Relaxed structures: Sn3STe2

In Sn3STe2, one Sn atom in 12 (next to 6 Te) was replaced by Na, In or Bi. All runs used one cell of 24 atoms, in which the atoms and the lattice relaxed.

Sn3STe2 (P-3m1), relaxed in r2SCAN+SOC:
{"group": "P-3m1", "cell": {"a": 4.374, "c": 10.632}, "sites": [["S", "1a", 0, 0, 0], ["Sn", "1b", 0, 0, 0.5], ["Sn", "2d", "1/3", "2/3", 0.8571], ["Te", "2d", "1/3", "2/3", 0.3209]]}

Na substituting for Sn (next to 6 Te) in Sn3STe2 (P-3m1), 1 in 12, relaxed in PBE:
{"group": "P-3m1", "cell": {"a": 8.725, "c": 10.795}, "sites": [["Na", "1b", 0, 0, 0.5], ["S", "1a", 0, 0, 0], ["S", "3e", 0, 0.5, 0], ["Sn", "2d", "1/3", "2/3", 0.8521], ["Sn", "3f", 0, 0.5, 0.5], ["Sn", "6i", 0.1666, 0.3331, 0.1438], ["Te", "2d", "1/3", "2/3", 0.3218], ["Te", "6i", 0.1669, 0.3338, 0.6787]]}

In substituting for Sn (next to 6 Te) in Sn3STe2 (P-3m1), 1 in 12, relaxed in PBE:
{"group": "P-3m1", "cell": {"a": 8.755, "c": 10.798}, "sites": [["In", "1b", 0, 0, 0.5], ["S", "1a", 0, 0, 0], ["S", "3e", 0, 0.5, 0], ["Sn", "2d", "1/3", "2/3", 0.8526], ["Sn", "3f", 0, 0.5, 0.5], ["Sn", "6i", 0.1673, 0.3346, 0.1423], ["Te", "2d", "1/3", "2/3", 0.3211], ["Te", "6i", 0.1673, 0.3346, 0.68]]}

Bi substituting for Sn (next to 6 Te) in Sn3STe2 (P-3m1), 1 in 12, relaxed in PBE:
{"group": "P-3m1", "cell": {"a": 8.838, "c": 10.729}, "sites": [["Bi", "1b", 0, 0, 0.5], ["S", "1a", 0, 0, 0], ["S", "3e", 0, 0.5, 0], ["Sn", "2d", "1/3", "2/3", 0.868], ["Sn", "3f", 0, 0.5, 0.5], ["Sn", "6i", 0.1665, 0.333, 0.1434], ["Te", "2d", "1/3", "2/3", 0.3208], ["Te", "6i", 0.1675, 0.335, 0.6781]]}

Bi substituting for Sn (next to 6 Te) in Sn3STe2 (P-3m1), 1 in 12, relaxed in r2SCAN+SOC:
{"group": "P-3m1", "cell": {"a": 8.775, "c": 10.649}, "sites": [["Bi", "1b", 0, 0, 0.5], ["S", "1a", 0, 0, 0], ["S", "3e", 0, 0.5, 0], ["Sn", "2d", "1/3", "2/3", 0.8611], ["Sn", "3f", 0, 0.5, 0.5], ["Sn", "6i", 0.1671, 0.3342, 0.142], ["Te", "2d", "1/3", "2/3", 0.3209], ["Te", "6i", 0.1691, 0.3383, 0.6819]]}
